Crystal record: Ba4Cu8TeSe7 (Pm)

This crystal was built from BaCu2Te2 (Pnma) by replacing 87.5% of the Te by Se in an ordered pattern.

PBEsol: plane-wave DFT (Quantum ESPRESSO), gave the structure
HSE06: hybrid DFT (VASP), at the PBEsol geometry
MACE-MPA-0: machine-learned potential, relaxed for itself

Computing times, on virtual CPUs of a shared Intel Xeon server
Method | k-points | One run
PBEsol (Quantum ESPRESSO) | 2×5×2 | 6.6 min on 8 CPUs
r2SCAN (VASP) | 2×5×2 | not given
TASK (GPAW) | 2×5×2 | not given
M05 (VASP) | 1×3×1 | not given
HSE06 (VASP) | 1×3×1 | not given
MACE-MPA-0 | n/a | under 1 s on 1 CPU
One run is the wall time to compute the 20-atom cell from scratch, at fixed geometry with those k-points, plus any analysis of its bands, orbitals and charges, which differs between methods.

Spin-orbit coupling is left out of the properties listed below, though the crystal holds Te.

Band gap (eV): PBEsol gives 0.47, HSE06 gives 1.69
Formation energy (eV/atom): PBEsol gives −0.868, MACE-MPA-0 gives −0.861
Volume per atom (Å³): PBEsol gives 21.32, MACE-MPA-0 gives 23.02
Bulk modulus (GPa): MACE-MPA-0 gives 51

In PBEsol the gap is direct; the valence edge is mainly Se p and Cu d. M05 typically makes a semiconductor's gap 0.8 eV too wide. The hybrid M05 in the program VASP disagrees on the band gap, giving 2.54 eV.

At 0 K, MACE-MPA-0 finds no imaginary vibration in a supercell of 80 atoms. Its PBEsol energy of mixing from BaCu2Te2 and BaCu2Se2 in the Pnma structure is +14 meV/atom.

The crystal is monoclinic (Pm). Its primitive cell in POSCAR format:
Ba4Cu8TeSe7
1.0
9.467 0 0.0166
0 4.1828 0
0.0189 0 10.7666
Cu Se Te Ba
8 7 1 4
Direct
0.5587 0.25 0.3851
0.4488 0.75 0.6123
0.9367 0.75 0.8792
0.039 0.25 0.1237
0.5788 0.25 0.9581
0.4321 0.75 0.0431
0.9194 0.75 0.4593
0.0814 0.25 0.5434
0.8374 0.25 0.9594
0.6565 0.75 0.461
0.345 0.25 0.5372
0.9712 0.25 0.3382
0.0251 0.75 0.6666
0.5265 0.75 0.8292
0.4788 0.25 0.17
0.1555 0.75 0.0385
0.7427 0.25 0.6755
0.2594 0.75 0.3291
0.7589 0.75 0.1773
0.248 0.25 0.8138